Relaxed structures: CeLaTe6

Biaxial strain was applied to a sheet of CeLaTe6 in its plane. Positive strain is tensile. Only the atoms relaxed in the strained cells.

A sheet of CeLaTe6, spin-polarized, relaxed in PBEsol (GPAW):
8
Lattice="4.3531 0 0 0 4.3531 0 0 0 22.2042" pbc="T T F"
Te 2.177 0 6.518
Te 0 2.176 6.518
Ce 0 0 8.955
Te 2.177 2.176 9.816
Te 0 0 12.185
La 2.177 2.176 13.151
Te 2.177 0 15.693
Te 0 2.176 15.693

A sheet of CeLaTe6, -1% biaxial strain in its plane, spin-polarized, relaxed in PBEsol (GPAW) (doubtful):
8
Lattice="4.3096 0 0 0 4.3096 0 0 0 22.2042" pbc="T T F"
Te 2.155 0 6.486
Te 0 2.155 6.486
Ce 0 0 8.933
Te 2.155 2.155 9.817
Te 0 0 12.179
La 2.155 2.155 13.175
Te 2.155 0 15.726
Te 0 2.155 15.726

A sheet of CeLaTe6, -0.5% biaxial strain in its plane, spin-polarized, relaxed in PBEsol (GPAW):
8
Lattice="4.3314 0 0 0 4.3314 0 0 0 22.2042" pbc="T T F"
Te 2.166 0 6.502
Te 0 2.166 6.502
Ce 0 0 8.944
Te 2.166 2.166 9.817
Te 0 0 12.182
La 2.166 2.166 13.163
Te 2.166 0 15.709
Te 0 2.166 15.709

A sheet of CeLaTe6, +0.5% biaxial strain in its plane, spin-polarized, relaxed in PBEsol (GPAW):
8
Lattice="4.3749 0 0 0 4.3749 0 0 0 22.2042" pbc="T T F"
Te 2.187 0 6.534
Te 0 2.187 6.534
Ce 0 0 8.964
Te 2.187 2.187 9.815
Te 0 0 12.187
La 2.187 2.187 13.139
Te 2.187 0 15.677
Te 0 2.187 15.677

A sheet of CeLaTe6, +1% biaxial strain in its plane, spin-polarized, relaxed in PBEsol (GPAW):
8
Lattice="4.3967 0 0 0 4.3967 0 0 0 22.2042" pbc="T T F"
Te 2.198 0 6.55
Te 0 2.198 6.55
Ce 0 0 8.973
Te 2.198 2.198 9.815
Te 0 0 12.189
La 2.198 2.198 13.128
Te 2.198 0 15.662
Te 0 2.198 15.662
